Relaxed structures: ZrWMo

Biaxial strain was applied to ZrWMo in the (001) plane. Positive strain is tensile. The atoms and the rest of the lattice relaxed, so that the only stress is the imposed one.

ZrWMo (Imma), relaxed in PBEsol (GPAW):
{"group": "Imma", "cell": {"a": 5.318, "b": 5.365, "c": 7.551}, "sites": [["Mo", "4c", 0.25, 0.25, 0.25], ["W", "4a", 0, 0, 0], ["Zr", "4e", 0, 0.25, 0.625]]}

ZrWMo (Imma), -0.5% biaxial strain in the (001) plane, relaxed in PBEsol (GPAW):
{"group": "Imma", "cell": {"a": 5.291, "b": 5.338, "c": 7.593}, "sites": [["Mo", "4d", 0.25, 0.25, 0.75], ["W", "4a", 0, 0, 0], ["Zr", "4e", 0, 0.25, 0.375]]}

ZrWMo (Imma), +0.5% biaxial strain in the (001) plane, relaxed in PBEsol (GPAW):
{"group": "Imma", "cell": {"a": 5.344, "b": 5.391, "c": 7.509}, "sites": [["Mo", "4c", 0.25, 0.25, 0.25], ["W", "4a", 0, 0, 0], ["Zr", "4e", 0, 0.25, 0.6249]]}

ZrWMo (Imma), +1% biaxial strain in the (001) plane, relaxed in PBEsol (GPAW):
{"group": "Imma", "cell": {"a": 5.371, "b": 5.418, "c": 7.468}, "sites": [["Mo", "4c", 0.25, 0.25, 0.25], ["W", "4a", 0, 0, 0], ["Zr", "4e", 0, 0.25, 0.6249]]}

ZrWMo (Imma), +1% biaxial strain in the (001) plane, other dimensions held, relaxed in PBEsol (GPAW):
{"group": "Imma", "cell": {"a": 5.371, "b": 5.418, "c": 7.551}, "sites": [["Mo", "4c", 0.25, 0.25, 0.25], ["W", "4a", 0, 0, 0], ["Zr", "4e", 0, 0.25, 0.6249]]}
